Cd3Hg2SeTe4 (Imm2)

The starting structure is that of CdTe (F-43m), with 2/5 of the Cd replaced by Hg and 1/5 of the Te replaced by Se in one ordered arrangement.

Method
Our DFT code relaxed the cell in HSE06, with our DFT code's soft PAW datasets, plane waves to 420 eV, Gaussian smearing of 0.02 eV. A copy was also relaxed with r2SCAN (our DFT code) and the machine-learned potential MACE-MPA-0.

Computing times, on virtual CPUs of a shared AMD EPYC server
Method | k-points | One run
HSE06 (our DFT code) | 6×6×6 | 1.8 min on 16 CPUs
HSE06 (VASP) | 4×4×4 | not given
r2SCAN (our DFT code) | 6×6×6 | 2.1 min on 2 CPUs
r2SCAN+D3(BJ) (our DFT code) | 6×6×6 | 78 s on 2 CPUs
MACE-MPA-0 | n/a | under 1 s on 1 CPU
One run is the wall time to compute the 10-atom cell from scratch, at fixed geometry with those k-points, plus any analysis of its bands, orbitals and charges, which differs between methods. Semilocal runs correct the energies, forces and stresses of HSE06 (VASP) for a coarse k-mesh, and a single run's time leaves them out.

Spin-orbit coupling is left out of the properties listed below, though the crystal holds Hg and Te.

Structure
The crystal is orthorhombic (Imm2). Its primitive cell in extended XYZ format, in Å:
10
Lattice="0 -4.5933 0 -4.5951 0 0 2.2975 -2.2966 -16.1388" pbc="T T T"
Se 0 -2.297 -1.631
Cd -2.298 -2.297 -3.049
Cd -2.298 -2.297 -9.679
Cd 0 -4.593 -13.005
Te -2.298 -4.593 -4.704
Te 0 -2.297 -8.024
Te -2.298 -4.593 -11.345
Te 0 -2.297 -14.663
Hg 0 -4.593 -0.167
Hg 0 -4.593 -6.358

Stability
At 0 K, PBEsol in our DFT code finds no imaginary vibration at the zone centre.

Properties
Property | HSE06 | r2SCAN | MACE-MPA-0
Band gap (eV) | 0.74 | 0.37 | n/a
Formation energy (eV/atom) | −0.483 | −0.434 | −0.380
Volume per atom (Å³) | 34.06 | 34.05 | 35.60
Bulk modulus (GPa) | n/a | n/a | 35

In HSE06 the gap is direct; the valence edge is mainly Te p; the conduction edge is mainly Te s, Hg s and Cd s. vdW-DF3-opt2 typically makes a semiconductor's gap 1.2 eV too narrow. VdW-DF3-opt2 in the program Quantum ESPRESSO disagrees on the band gap, giving 0.00 eV. PBEsol in our DFT code disagrees on the band gap, giving 0.00 eV.